ScYAl2O6 (R3)

ScYAl2O6 was derived from ScGaAl2O6 (R3; itself made from Al2O3 by substitution) by replacing Ga by Y.

Structure relaxed by PBE in the program VASP. Relaxed separately: the machine-learned potential MACE-MPA-0.

Computing times, on virtual CPUs of a shared server
Method | k-points | One run
PBE (VASP) | 6×6×6 | 4 min on 1 CPU
MACE-MPA-0 | n/a | under 1 s on 1 CPU
One run is the wall time to compute the 10-atom cell from scratch, at fixed geometry with those k-points, plus any analysis of its bands, orbitals and charges, which differs between methods.

Property | Method and value
Band gap (eV) | PBE gives 4.63
Formation energy (eV/atom) | PBE gives −3.208, MACE-MPA-0 gives −3.343
Volume per atom (Å³) | PBE gives 10.86, MACE-MPA-0 gives 10.87
Bulk modulus (GPa) | MACE-MPA-0 gives 177

In PBE the gap is nearly direct; the valence edge is mainly O p; the conduction edge is mainly Sc d and Y d.

At 0 K, MACE-MPA-0 finds no imaginary vibration in a supercell of 80 atoms.

The crystal is trigonal (R3). Its primitive cell in extended XYZ format, in Å:
10
Lattice="2.5851 1.4925 4.6912 -2.5851 1.4925 4.6912 0 -2.985 4.6912" pbc="T T T"
O -2.059 0.073 8.139
O -0.852 1.641 5.981
O 0.966 -1.82 8.139
O 1.093 1.747 8.139
O -0.995 -1.558 5.981
O 1.847 -0.082 5.981
Al 0 0 2.174
Al 0 0 11.901
Sc 0 0 5.091
Y 0 0 8.842

Y has 6 O at 2.18 to 2.43 Å; Sc has 6 O at 2.05 to 2.23 Å; Al has 6 O at 1.89 to 2.01 Å.